Relaxed structures: Sc2InGaO6

A uniaxial stress strained Sc2InGaO6 along [0001]. Positive strain is tensile. The atoms and the rest of the lattice relaxed, so that the only stress is the imposed one.

Sc2InGaO6 (P-3m1), relaxed in PBE (VASP):
{"group": "P-3m1", "cell": {"a": 3.402, "c": 12.591}, "sites": [["Ga", "1b", 0, 0, 0.5], ["In", "1a", 0, 0, 0], ["O", "2c", 0, 0, 0.2559], ["O", "2d", "1/3", "2/3", 0.5732], ["O", "2d", "1/3", "2/3", 0.9146], ["Sc", "2d", "1/3", "2/3", 0.7441]]}

Sc2InGaO6 (P-3m1), -1.5% uniaxial strain along [0001], relaxed in PBE (VASP):
{"group": "P-3m1", "cell": {"a": 3.412, "c": 12.402}, "sites": [["Ga", "1b", 0, 0, 0.5], ["In", "1a", 0, 0, 0], ["O", "2c", 0, 0, 0.2561], ["O", "2d", "1/3", "2/3", 0.5724], ["O", "2d", "1/3", "2/3", 0.9152], ["Sc", "2d", "1/3", "2/3", 0.744]]}

Sc2InGaO6 (P-3m1), -0.75% uniaxial strain along [0001], relaxed in PBE (VASP):
{"group": "P-3m1", "cell": {"a": 3.407, "c": 12.496}, "sites": [["Ga", "1b", 0, 0, 0.5], ["In", "1a", 0, 0, 0], ["O", "2c", 0, 0, 0.256], ["O", "2d", "1/3", "2/3", 0.5728], ["O", "2d", "1/3", "2/3", 0.9149], ["Sc", "2d", "1/3", "2/3", 0.744]]}

Sc2InGaO6 (P-3m1), +0.75% uniaxial strain along [0001], relaxed in PBE (VASP):
{"group": "P-3m1", "cell": {"a": 3.398, "c": 12.685}, "sites": [["Ga", "1b", 0, 0, 0.5], ["In", "1a", 0, 0, 0], ["O", "2c", 0, 0, 0.2559], ["O", "2d", "1/3", "2/3", 0.5736], ["O", "2d", "1/3", "2/3", 0.9143], ["Sc", "2d", "1/3", "2/3", 0.7441]]}

Sc2InGaO6 (P-3m1), +1.5% uniaxial strain along [0001], relaxed in PBE (VASP):
{"group": "P-3m1", "cell": {"a": 3.394, "c": 12.779}, "sites": [["Ga", "1b", 0, 0, 0.5], ["In", "1a", 0, 0, 0], ["O", "2c", 0, 0, 0.2559], ["O", "2d", "1/3", "2/3", 0.5739], ["O", "2d", "1/3", "2/3", 0.9141], ["Sc", "2d", "1/3", "2/3", 0.7442]]}

Sc2InGaO6 (P-3m1), +1.5% uniaxial strain along [0001], other dimensions held, relaxed in PBE (VASP):
{"group": "P-3m1", "cell": {"a": 3.402, "c": 12.779}, "sites": [["Ga", "1b", 0, 0, 0.5], ["In", "1a", 0, 0, 0], ["O", "2c", 0, 0, 0.2558], ["O", "2d", "1/3", "2/3", 0.5738], ["O", "2d", "1/3", "2/3", 0.9142], ["Sc", "2d", "1/3", "2/3", 0.7442]]}
